Relaxed structures: Ba4Rh2Ag

In Ba4Rh2Ag, one Ag atom in 4 was replaced by Pt or Au. All runs used one cell of 28 atoms, in which the atoms and the lattice relaxed.

Pt substituting for Ag in Ba4Rh2Ag (I-42d), 1 in 4, relaxed in r2SCAN:
{"group": "P-4", "cell": {"a": 9.792, "c": 9.448}, "sites": [["Ag", "1d", 0.5, 0.5, 0.5], ["Ag", "2g", 0, 0.5, 0.2487], ["Ba", "4h", 0.0596, 0.3062, 0.9252], ["Ba", "4h", 0.0654, 0.1771, 0.3203], ["Ba", "4h", 0.1801, 0.5683, 0.5768], ["Ba", "4h", 0.3213, 0.5714, 0.172], ["Pt", "1a", 0, 0, 0], ["Rh", "4h", 0.1401, 0.2518, 0.6229], ["Rh", "4h", 0.2606, 0.6447, 0.8698]]}

Pt substituting for Ag in Ba4Rh2Ag (I-42d), 1 in 4, relaxed in PBEsol:
{"group": "P-4", "cell": {"a": 9.568, "c": 9.267}, "sites": [["Ag", "1d", 0.5, 0.5, 0.5], ["Ag", "2g", 0, 0.5, 0.2485], ["Ba", "4h", 0.0605, 0.3092, 0.9275], ["Ba", "4h", 0.0665, 0.1753, 0.317], ["Ba", "4h", 0.1785, 0.5708, 0.5729], ["Ba", "4h", 0.323, 0.5739, 0.175], ["Pt", "1a", 0, 0, 0], ["Rh", "4h", 0.1421, 0.2525, 0.6216], ["Rh", "4h", 0.2606, 0.6468, 0.87]]}

Au substituting for Ag in Ba4Rh2Ag (I-42d), 1 in 4, relaxed in r2SCAN:
{"group": "P-4", "cell": {"a": 9.828, "c": 9.484}, "sites": [["Ag", "1d", 0.5, 0.5, 0.5], ["Ag", "2g", 0, 0.5, 0.2496], ["Au", "1a", 0, 0, 0], ["Ba", "4h", 0.0656, 0.3161, 0.9229], ["Ba", "4h", 0.0668, 0.1795, 0.3256], ["Ba", "4h", 0.1804, 0.568, 0.5772], ["Ba", "4h", 0.3196, 0.5683, 0.1724], ["Rh", "4h", 0.1419, 0.2499, 0.6241], ["Rh", "4h", 0.2514, 0.6425, 0.8742]]}

Au substituting for Ag in Ba4Rh2Ag (I-42d), 1 in 4, relaxed in PBEsol:
{"group": "P-4", "cell": {"a": 9.599, "c": 9.302}, "sites": [["Ag", "1d", 0.5, 0.5, 0.5], ["Ag", "2g", 0, 0.5, 0.2494], ["Au", "1a", 0, 0, 0], ["Ba", "4h", 0.0673, 0.3183, 0.9259], ["Ba", "4h", 0.0686, 0.1777, 0.3222], ["Ba", "4h", 0.1786, 0.5696, 0.5737], ["Ba", "4h", 0.3215, 0.5699, 0.1758], ["Rh", "4h", 0.1448, 0.2501, 0.6238], ["Rh", "4h", 0.2514, 0.6446, 0.8741]]}
